Relaxed structures: InAlPAs

One point defect at a time was put into InAlPAs: Al vacancy; As-on-In antisite; O interstitial. The perfect cell has 28 atoms. Its lattice was held, and the atoms relaxed.

A neutral As-on-In antisite in InAlPAs (R3m), 28-atom cell, relaxed in PBE (VASP):
{"group": "R3", "cell": {"a": 10.895, "c": 20.339}, "sites": [["Al", "3a", 0, 0, 0.1401], ["Al", "9b", 0.0476, 0.2345, 0.809], ["Al", "9b", 0.1441, 0.7151, 0.1371], ["As", "3a", 0, 0, 0.2622], ["As", "3a", 0, 0, 0.6418], ["As", "9b", 0.0563, 0.2446, 0.9299], ["As", "9b", 0.1484, 0.7099, 0.2583], ["In", "9b", 0.0542, 0.2427, 0.3136], ["In", "9b", 0.1482, 0.7229, 0.6464], ["P", "3a", 0, 0, 0.7826], ["P", "9b", 0.0499, 0.2406, 0.4401], ["P", "9b", 0.1433, 0.7158, 0.7734]]}

A neutral O interstitial in InAlPAs (R3m), 28-atom cell, relaxed in PBE (VASP):
29
Lattice="6.1767 1.1887 6.7798 -4.1178 4.7549 6.7798 -2.0589 -5.9436 6.7798" pbc="T T T"
As 0.028 0.019 2.34
P -1.975 -1.245 6.027
P 1.996 -1.128 5.98
P 0.147 2.395 6.022
O -3.136 1.865 6.27
Al 0.029 -2.411 6.688
Al 2.141 1.231 6.712
Al -1.723 1.049 6.81
As 0.022 -2.337 9.157
As -1.945 1.17 9.246
As 2.112 1.225 9.181
In 1.964 3.666 10.055
In -1.999 -3.575 10.225
In 2.101 -3.485 10.186
In -4.084 0.024 10.163
In 4.171 0.048 10.232
In -2.043 3.581 10.176
In 0.097 0.006 10.28
P 1.707 3.822 12.606
P -4.095 0.005 12.742
P 2.052 -3.445 12.767
P 0.03 0.058 12.838
Al 4.062 -4.591 13.435
Al -2.039 -1.164 13.425
Al -0.135 2.45 13.449
Al 2.088 -1.113 13.518
As -2.135 -1.079 15.858
As 0.047 2.442 15.912
As 2.101 -1.189 15.975
